Relaxed structures: SiC

The crystal structure of SiC was changed from P63mc (form 1) to NiAs type, P63mc (form 2) or wurtzite. The composition was held, and the atoms and the lattice relaxed within each structure's symmetry.

SiC (P63/mmc), relaxed in PBEsol (GPAW):
{"group": "P6_3/mmc", "cell": {"a": 2.859, "c": 4.744}, "sites": [["C", "2c", "1/3", "2/3", 0.25], ["Si", "2a", 0, 0, 0]]}
